Relaxed structures: Ge2SiC

Films of Ge2SiC with (11-20) faces were cut to different thicknesses. Each has the bulk's composition, and bare surfaces. The in-plane lattice was held at the bulk's, and all atoms relaxed.

Ge2SiC (P3m1), relaxed in PBE (GPAW):
{"group": "P3m1", "cell": {"a": 3.592, "c": 6.088}, "sites": [["C", "1b", "1/3", "2/3", 0.4341], ["Ge", "1b", "1/3", "2/3", 0.1005], ["Ge", "1c", "2/3", "1/3", 0.5328], ["Si", "1c", "2/3", "1/3", 0.9326]]}

The (11-20) surface of Ge2SiC (P3m1), 3.6 Å film, relaxed in PBE (GPAW):
8
Lattice="6.0879 0 0 0 6.2217 0 0 0 14.7962" pbc="T T F"
Si 0.492 5.445 5.992
Ge 2.6 5.444 7.116
C 3.594 0.777 7.4
Ge 5.49 0.777 7.4
C 3.594 3.888 7.396
Ge 5.49 3.888 7.397
Ge 2.6 2.333 7.68
Si 0.492 2.334 8.804

The (11-20) surface of Ge2SiC (P3m1), 5.4 Å film, relaxed in PBE (GPAW):
12
Lattice="6.0879 0 0 0 6.2217 0 0 0 16.5923" pbc="T T F"
Si 0.385 4.902 6
Ge 5.47 0.832 6.587
C 3.576 0.952 6.806
Ge 2.609 5.48 6.919
Si 0.467 2.187 8.296
Ge 2.933 2.171 8.296
C 3.507 4.194 8.296
Ge 5.539 4.445 8.296
Ge 2.609 5.48 9.674
C 3.576 0.952 9.786
Ge 5.47 0.832 10.006
Si 0.385 4.902 10.592

The (11-20) surface of Ge2SiC (P3m1), 7.2 Å film, relaxed in PBE (GPAW):
16
Lattice="6.0879 0 0 0 6.2217 0 0 0 18.3885" pbc="T T F"
Si 0.402 4.981 5.846
Ge 5.475 0.748 6.741
C 3.585 0.863 7.004
Ge 2.544 5.454 6.993
Ge 5.522 4.331 8.058
C 3.489 4.183 8.24
Si 0.429 2.169 8.336
Ge 2.907 2.159 8.346
Ge 2.907 5.27 10.042
C 3.489 1.072 10.148
Si 0.429 5.28 10.053
Ge 5.522 1.22 10.33
Ge 2.544 2.343 11.396
C 3.585 3.974 11.385
Ge 5.475 3.859 11.647
Si 0.402 1.87 12.542
